Relaxed structures: Ta3Sn

In Ta3Sn, a fraction x of the Sn atoms was replaced by Pb. Every composition used one cell of 12 atoms with 3 of these sites, and the atoms and the lattice relaxed.

Ta3Sn (Cmmm), relaxed in r2SCAN (our DFT code):
{"group": "Cmmm", "cell": {"a": 6.28, "b": 6.289, "c": 3.753}, "sites": [["Sn", "2b", 0, 0.5, 0], ["Ta", "2a", 0, 0, 0], ["Ta", "4f", 0.25, 0.25, 0.5]]}

Ta3Sn (Cmmm), relaxed in HSE06 (our DFT code):
{"group": "Cmmm", "cell": {"a": 6.273, "b": 6.28, "c": 3.759}, "sites": [["Sn", "2b", 0, 0.5, 0], ["Ta", "2a", 0, 0, 0], ["Ta", "4f", 0.25, 0.25, 0.5]]}

Ta3Sn (Cmmm), relaxed in LDA (SIESTA):
{"group": "Cmmm", "cell": {"a": 6.217, "b": 6.246, "c": 3.664}, "sites": [["Sn", "2b", 0, 0.5, 0], ["Ta", "2a", 0, 0, 0], ["Ta", "4f", 0.25, 0.25, 0.5]]}

Ta9Sn2Pb (C2/m), relaxed in SOGGA (VASP):
{"group": "C2/m", "cell": {"a": 9.749, "b": 6.207, "c": 7.361, "beta": 100.74}, "sites": [["Pb", "2b", 0, 0.5, 0], ["Sn", "4i", 0.1655, 0, 0.6697], ["Ta", "2a", 0, 0, 0], ["Ta", "4e", 0.25, 0.25, 0], ["Ta", "4i", 0.1645, 0.5, 0.6658], ["Ta", "8j", 0.0868, 0.2476, 0.3368]]}

Ta9Sn2Pb (C2/m), relaxed in r2SCAN (our DFT code):
{"group": "C2/m", "cell": {"a": 9.839, "b": 6.282, "c": 7.355, "beta": 99.07}, "sites": [["Pb", "2b", 0, 0.5, 0], ["Sn", "4i", 0.1661, 0, 0.6697], ["Ta", "2a", 0, 0, 0], ["Ta", "4e", 0.25, 0.25, 0], ["Ta", "4i", 0.1651, 0.5, 0.6654], ["Ta", "8j", 0.0861, 0.2477, 0.3367]]}

Ta9Sn2Pb (C2/m), relaxed in HSE06 (our DFT code):
{"group": "C2/m", "cell": {"a": 9.837, "b": 6.279, "c": 7.341, "beta": 98.79}, "sites": [["Pb", "2b", 0, 0.5, 0], ["Sn", "4i", 0.1662, 0, 0.6697], ["Ta", "2a", 0, 0, 0], ["Ta", "4e", 0.25, 0.25, 0], ["Ta", "4i", 0.1651, 0.5, 0.6653], ["Ta", "8j", 0.0861, 0.2477, 0.3366]]}

Ta9Sn2Pb (C2/m), relaxed in LDA (SIESTA):
{"group": "C2/m", "cell": {"a": 9.668, "b": 6.229, "c": 7.266, "beta": 99.96}, "sites": [["Pb", "2b", 0, 0.5, 0], ["Sn", "4i", 0.1663, 0, 0.6696], ["Ta", "2a", 0, 0, 0], ["Ta", "4e", 0.25, 0.25, 0], ["Ta", "4i", 0.1654, 0.5, 0.6654], ["Ta", "8j", 0.0858, 0.2475, 0.3368]]}

Ta9SnPb2 (C2/m), relaxed in r2SCAN (our DFT code):
{"group": "C2/m", "cell": {"a": 9.939, "b": 6.223, "c": 7.429, "beta": 99.35}, "sites": [["Pb", "4i", 0.175, 0.5, 0.1601], ["Sn", "2c", 0, 0, 0.5], ["Ta", "2d", 0, 0.5, 0.5], ["Ta", "4f", 0.25, 0.25, 0.5], ["Ta", "4i", 0.1763, 0, 0.1711], ["Ta", "8j", 0.0709, 0.2471, 0.8287]]}

Ta9SnPb2 (C2/m), relaxed in HSE06 (our DFT code):
{"group": "C2/m", "cell": {"a": 9.956, "b": 6.202, "c": 7.423, "beta": 99.03}, "sites": [["Pb", "4i", 0.1776, 0.5, 0.1596], ["Sn", "2c", 0, 0, 0.5], ["Ta", "2d", 0, 0.5, 0.5], ["Ta", "4f", 0.25, 0.25, 0.5], ["Ta", "4i", 0.1786, 0, 0.1724], ["Ta", "8j", 0.0682, 0.2474, 0.829]]}

Ta3Pb (Cmmm), relaxed in PBEsol (our DFT code):
{"group": "Cmmm", "cell": {"a": 6.26, "b": 6.451, "c": 3.703}, "sites": [["Pb", "2b", 0, 0.5, 0], ["Ta", "2a", 0, 0, 0], ["Ta", "4f", 0.25, 0.25, 0.5]]}
